Relaxed structures: NiCu2Al3

In NiCu2Al3, one Cu atom in 8 was replaced by Li, Co or Au. All runs used one cell of 24 atoms, in which the atoms and the lattice relaxed.

NiCu2Al3 (P4/mmm), relaxed in r2SCAN:
{"group": "P4/mmm", "cell": {"a": 2.931, "c": 8.711}, "sites": [["Al", "1d", 0.5, 0.5, 0.5], ["Al", "2h", 0.5, 0.5, 0.1575], ["Cu", "2g", 0, 0, 0.3306], ["Ni", "1a", 0, 0, 0]]}

NiCu2Al3 (P4/mmm), relaxed in PBEsol:
{"group": "P4/mmm", "cell": {"a": 2.929, "c": 8.702}, "sites": [["Al", "1d", 0.5, 0.5, 0.5], ["Al", "2h", 0.5, 0.5, 0.1576], ["Cu", "2g", 0, 0, 0.3305], ["Ni", "1a", 0, 0, 0]]}

NiCu2Al3 (P4/mmm), relaxed in r2SCAN+rVV10:
{"group": "P4/mmm", "cell": {"a": 2.924, "c": 8.694}, "sites": [["Al", "1d", 0.5, 0.5, 0.5], ["Al", "2h", 0.5, 0.5, 0.1576], ["Cu", "2g", 0, 0, 0.3306], ["Ni", "1a", 0, 0, 0]]}

NiCu2Al3 (P4/mmm), relaxed in HSE06:
{"group": "P4/mmm", "cell": {"a": 2.94, "c": 8.794}, "sites": [["Al", "1d", 0.5, 0.5, 0.5], ["Al", "2h", 0.5, 0.5, 0.1551], ["Cu", "2g", 0, 0, 0.33], ["Ni", "1a", 0, 0, 0]]}

Li substituting for Cu in NiCu2Al3 (P4/mmm), 1 in 8, relaxed in r2SCAN:
{"group": "I4mm", "cell": {"a": 5.869, "c": 17.463}, "sites": [["Al", "8c", 0.2484, 0.2484, 0.5781], ["Al", "8c", 0.2486, 0.2486, 0.7507], ["Al", "8c", 0.2498, 0.2498, 0.9213], ["Cu", "2a", 0, 0, 0.3331], ["Cu", "2a", 0, 0, 0.6651], ["Cu", "2a", 0, 0, 0.835], ["Cu", "4b", 0, 0.5, 0.1654], ["Cu", "4b", 0, 0.5, 0.3354], ["Li", "2a", 0, 0, 0.1648], ["Ni", "2a", 0, 0, 0.001], ["Ni", "2a", 0, 0, 0.4995], ["Ni", "4b", 0, 0.5, 0.4998]]}

Li substituting for Cu in NiCu2Al3 (P4/mmm), 1 in 8, relaxed in PBEsol:
{"group": "I4mm", "cell": {"a": 5.867, "c": 17.434}, "sites": [["Al", "8c", 0.2485, 0.2485, 0.7507], ["Al", "8c", 0.2486, 0.2486, 0.5782], ["Al", "8c", 0.25, 0.25, 0.4212], ["Cu", "2a", 0, 0, 0.3328], ["Cu", "2a", 0, 0, 0.6649], ["Cu", "2a", 0, 0, 0.835], ["Cu", "4b", 0, 0.5, 0.1654], ["Cu", "4b", 0, 0.5, 0.3355], ["Li", "2a", 0, 0, 0.1651], ["Ni", "2a", 0, 0, 0.0008], ["Ni", "2a", 0, 0, 0.4997], ["Ni", "4b", 0, 0.5, 0.4997]]}

Li substituting for Cu in NiCu2Al3 (P4/mmm), 1 in 8, relaxed in r2SCAN+rVV10:
{"group": "I4mm", "cell": {"a": 5.855, "c": 17.43}, "sites": [["Al", "8c", 0.2486, 0.2486, 0.5782], ["Al", "8c", 0.2486, 0.2486, 0.7507], ["Al", "8c", 0.2499, 0.2499, 0.9212], ["Cu", "2a", 0, 0, 0.3331], ["Cu", "2a", 0, 0, 0.665], ["Cu", "2a", 0, 0, 0.835], ["Cu", "4b", 0, 0.5, 0.1654], ["Cu", "4b", 0, 0.5, 0.3354], ["Li", "2a", 0, 0, 0.1649], ["Ni", "2a", 0, 0, 0.0008], ["Ni", "2a", 0, 0, 0.4996], ["Ni", "4b", 0, 0.5, 0.4998]]}

Li substituting for Cu in NiCu2Al3 (P4/mmm), 1 in 8, relaxed in HSE06:
{"group": "I4mm", "cell": {"a": 5.883, "c": 17.64}, "sites": [["Al", "8c", 0.2485, 0.2485, 0.577], ["Al", "8c", 0.2493, 0.2493, 0.7506], ["Al", "8c", 0.2496, 0.2496, 0.9225], ["Cu", "2a", 0, 0, 0.3337], ["Cu", "2a", 0, 0, 0.665], ["Cu", "2a", 0, 0, 0.8349], ["Cu", "4b", 0, 0.5, 0.1651], ["Cu", "4b", 0, 0.5, 0.3357], ["Li", "2a", 0, 0, 0.1642], ["Ni", "2a", 0, 0, 0.0014], ["Ni", "2a", 0, 0, 0.4994], ["Ni", "4b", 0, 0.5, 0.4998]]}

Co substituting for Cu in NiCu2Al3 (P4/mmm), 1 in 8, relaxed in r2SCAN:
{"group": "I4mm", "cell": {"a": 5.787, "c": 17.686}, "sites": [["Al", "8c", 0.2442, 0.2442, 0.0803], ["Al", "8c", 0.2467, 0.2467, 0.2476], ["Al", "8c", 0.2481, 0.2481, 0.4222], ["Co", "2a", 0, 0, 0.1672], ["Cu", "2a", 0, 0, 0.3334], ["Cu", "2a", 0, 0, 0.6641], ["Cu", "2a", 0, 0, 0.8326], ["Cu", "4b", 0, 0.5, 0.164], ["Cu", "4b", 0, 0.5, 0.336], ["Ni", "2a", 0, 0, 0.5053], ["Ni", "2a", 0, 0, 0.999], ["Ni", "4b", 0, 0.5, 0.4991]]}

Co substituting for Cu in NiCu2Al3 (P4/mmm), 1 in 8, relaxed in PBEsol:
{"group": "I4mm", "cell": {"a": 5.782, "c": 17.682}, "sites": [["Al", "8c", 0.2439, 0.2439, 0.0803], ["Al", "8c", 0.247, 0.247, 0.2476], ["Al", "8c", 0.2478, 0.2478, 0.4221], ["Co", "2a", 0, 0, 0.1675], ["Cu", "2a", 0, 0, 0.3332], ["Cu", "2a", 0, 0, 0.6638], ["Cu", "2a", 0, 0, 0.8328], ["Cu", "4b", 0, 0.5, 0.164], ["Cu", "4b", 0, 0.5, 0.3361], ["Ni", "2a", 0, 0, 0.5058], ["Ni", "2a", 0, 0, 0.9985], ["Ni", "4b", 0, 0.5, 0.4991]]}

Co substituting for Cu in NiCu2Al3 (P4/mmm), 1 in 8, relaxed in r2SCAN+rVV10:
{"group": "I4mm", "cell": {"a": 5.776, "c": 17.633}, "sites": [["Al", "8c", 0.2443, 0.2443, 0.0803], ["Al", "8c", 0.2468, 0.2468, 0.2476], ["Al", "8c", 0.2481, 0.2481, 0.4221], ["Co", "2a", 0, 0, 0.1672], ["Cu", "2a", 0, 0, 0.3334], ["Cu", "2a", 0, 0, 0.6641], ["Cu", "2a", 0, 0, 0.8327], ["Cu", "4b", 0, 0.5, 0.1641], ["Cu", "4b", 0, 0.5, 0.336], ["Ni", "2a", 0, 0, 0.5052], ["Ni", "2a", 0, 0, 0.999], ["Ni", "4b", 0, 0.5, 0.4991]]}

Co substituting for Cu in NiCu2Al3 (P4/mmm), 1 in 8, relaxed in HSE06:
{"group": "I4mm", "cell": {"a": 5.798, "c": 17.864}, "sites": [["Al", "8c", 0.2426, 0.2426, 0.0796], ["Al", "8c", 0.2453, 0.2453, 0.2468], ["Al", "8c", 0.2477, 0.2477, 0.4237], ["Co", "2a", 0, 0, 0.168], ["Cu", "2a", 0, 0, 0.3339], ["Cu", "2a", 0, 0, 0.6639], ["Cu", "2a", 0, 0, 0.8315], ["Cu", "4b", 0, 0.5, 0.1632], ["Cu", "4b", 0, 0.5, 0.3366], ["Ni", "2a", 0, 0, 0.5071], ["Ni", "2a", 0, 0, 0.9982], ["Ni", "4b", 0, 0.5, 0.4989]]}

Au substituting for Cu in NiCu2Al3 (P4/mmm), 1 in 8, relaxed in r2SCAN:
{"group": "I4mm", "cell": {"a": 5.872, "c": 17.752}, "sites": [["Al", "8c", 0.2421, 0.2421, 0.7527], ["Al", "8c", 0.2457, 0.2457, 0.5759], ["Al", "8c", 0.249, 0.249, 0.4213], ["Au", "2a", 0, 0, 0.1668], ["Cu", "2a", 0, 0, 0.3358], ["Cu", "2a", 0, 0, 0.6637], ["Cu", "2a", 0, 0, 0.8396], ["Cu", "4b", 0, 0.5, 0.1652], ["Cu", "4b", 0, 0.5, 0.3355], ["Ni", "2a", 0, 0, 0.4978], ["Ni", "2a", 0, 0, 0.9971], ["Ni", "4b", 0, 0.5, 0.4991]]}

Au substituting for Cu in NiCu2Al3 (P4/mmm), 1 in 8, relaxed in PBEsol:
{"group": "I4mm", "cell": {"a": 5.852, "c": 17.831}, "sites": [["Al", "8c", 0.2416, 0.2416, 0.7527], ["Al", "8c", 0.2464, 0.2464, 0.5758], ["Al", "8c", 0.2486, 0.2486, 0.4214], ["Au", "2a", 0, 0, 0.1673], ["Cu", "2a", 0, 0, 0.3354], ["Cu", "2a", 0, 0, 0.6632], ["Cu", "2a", 0, 0, 0.8402], ["Cu", "4b", 0, 0.5, 0.165], ["Cu", "4b", 0, 0.5, 0.3357], ["Ni", "2a", 0, 0, 0.4982], ["Ni", "2a", 0, 0, 0.9966], ["Ni", "4b", 0, 0.5, 0.499]]}

Au substituting for Cu in NiCu2Al3 (P4/mmm), 1 in 8, relaxed in r2SCAN+rVV10:
{"group": "I4mm", "cell": {"a": 5.861, "c": 17.695}, "sites": [["Al", "8c", 0.242, 0.242, 0.7527], ["Al", "8c", 0.2458, 0.2458, 0.576], ["Al", "8c", 0.249, 0.249, 0.4212], ["Au", "2a", 0, 0, 0.1669], ["Cu", "2a", 0, 0, 0.3357], ["Cu", "2a", 0, 0, 0.6636], ["Cu", "2a", 0, 0, 0.8396], ["Cu", "4b", 0, 0.5, 0.1652], ["Cu", "4b", 0, 0.5, 0.3355], ["Ni", "2a", 0, 0, 0.4979], ["Ni", "2a", 0, 0, 0.9972], ["Ni", "4b", 0, 0.5, 0.4991]]}

Au substituting for Cu in NiCu2Al3 (P4/mmm), 1 in 8, relaxed in HSE06:
{"group": "I4mm", "cell": {"a": 5.875, "c": 17.995}, "sites": [["Al", "8c", 0.2411, 0.2411, 0.7525], ["Al", "8c", 0.2477, 0.2477, 0.5748], ["Al", "8c", 0.248, 0.248, 0.4226], ["Au", "2a", 0, 0, 0.168], ["Cu", "2a", 0, 0, 0.3351], ["Cu", "2a", 0, 0, 0.6622], ["Cu", "2a", 0, 0, 0.8407], ["Cu", "4b", 0, 0.5, 0.1647], ["Cu", "4b", 0, 0.5, 0.3359], ["Ni", "2a", 0, 0, 0.4993], ["Ni", "2a", 0, 0, 0.9957], ["Ni", "4b", 0, 0.5, 0.4991]]}
